Relaxed structures: Sc2InN3

Hydrostatic pressure was applied to Sc2InN3. The atoms and the lattice relaxed at each pressure.

Sc2InN3 (P-3m1), relaxed in MS2 (VASP):
{"group": "P-3m1", "cell": {"a": 3.238, "c": 7.824}, "sites": [["In", "1a", 0, 0, 0], ["N", "1b", 0, 0, 0.5], ["N", "2d", "1/3", "2/3", 0.175], ["Sc", "2d", "1/3", "2/3", 0.6659]]}

Sc2InN3 (P-3m1), relaxed in revPBE (SIESTA):
{"group": "P-3m1", "cell": {"a": 3.275, "c": 7.929}, "sites": [["In", "1a", 0, 0, 0], ["N", "1b", 0, 0, 0.5], ["N", "2d", "1/3", "2/3", 0.1779], ["Sc", "2d", "1/3", "2/3", 0.6648]]}

Sc2InN3 (P-3m1), at 1.5 GPa, relaxed in PBE (VASP):
{"group": "P-3m1", "cell": {"a": 3.247, "c": 7.848}, "sites": [["In", "1a", 0, 0, 0], ["N", "1b", 0, 0, 0.5], ["N", "2d", "1/3", "2/3", 0.1764], ["Sc", "2d", "1/3", "2/3", 0.6653]]}

Sc2InN3 (P-3m1), at 1.5 GPa, relaxed in MS2 (VASP):
{"group": "P-3m1", "cell": {"a": 3.23, "c": 7.806}, "sites": [["In", "1a", 0, 0, 0], ["N", "1b", 0, 0, 0.5], ["N", "2d", "1/3", "2/3", 0.175], ["Sc", "2d", "1/3", "2/3", 0.6659]]}

Sc2InN3 (P-3m1), at 1.5 GPa, relaxed in revPBE (SIESTA):
{"group": "P-3m1", "cell": {"a": 3.266, "c": 7.906}, "sites": [["In", "1a", 0, 0, 0], ["N", "1b", 0, 0, 0.5], ["N", "2d", "1/3", "2/3", 0.1779], ["Sc", "2d", "1/3", "2/3", 0.6648]]}

Sc2InN3 (P-3m1), at 3 GPa, relaxed in PBE (VASP):
{"group": "P-3m1", "cell": {"a": 3.238, "c": 7.827}, "sites": [["In", "1a", 0, 0, 0], ["N", "1b", 0, 0, 0.5], ["N", "2d", "1/3", "2/3", 0.1764], ["Sc", "2d", "1/3", "2/3", 0.6653]]}

Sc2InN3 (P-3m1), at 3 GPa, relaxed in MS2 (VASP):
{"group": "P-3m1", "cell": {"a": 3.222, "c": 7.788}, "sites": [["In", "1a", 0, 0, 0], ["N", "1b", 0, 0, 0.5], ["N", "2d", "1/3", "2/3", 0.1749], ["Sc", "2d", "1/3", "2/3", 0.6659]]}

Sc2InN3 (P-3m1), at 3 GPa, relaxed in revPBE (SIESTA):
{"group": "P-3m1", "cell": {"a": 3.257, "c": 7.883}, "sites": [["In", "1a", 0, 0, 0], ["N", "1b", 0, 0, 0.5], ["N", "2d", "1/3", "2/3", 0.1779], ["Sc", "2d", "1/3", "2/3", 0.6648]]}

Sc2InN3 (P-3m1), at 4.5 GPa, relaxed in PBE (VASP):
{"group": "P-3m1", "cell": {"a": 3.231, "c": 7.807}, "sites": [["In", "1a", 0, 0, 0], ["N", "1b", 0, 0, 0.5], ["N", "2d", "1/3", "2/3", 0.1763], ["Sc", "2d", "1/3", "2/3", 0.6653]]}

Sc2InN3 (P-3m1), at 4.5 GPa, relaxed in MS2 (VASP):
{"group": "P-3m1", "cell": {"a": 3.214, "c": 7.771}, "sites": [["In", "1a", 0, 0, 0], ["N", "1b", 0, 0, 0.5], ["N", "2d", "1/3", "2/3", 0.1749], ["Sc", "2d", "1/3", "2/3", 0.6659]]}

Sc2InN3 (P-3m1), at 4.5 GPa, relaxed in revPBE (SIESTA):
{"group": "P-3m1", "cell": {"a": 3.249, "c": 7.861}, "sites": [["In", "1a", 0, 0, 0], ["N", "1b", 0, 0, 0.5], ["N", "2d", "1/3", "2/3", 0.1779], ["Sc", "2d", "1/3", "2/3", 0.6648]]}
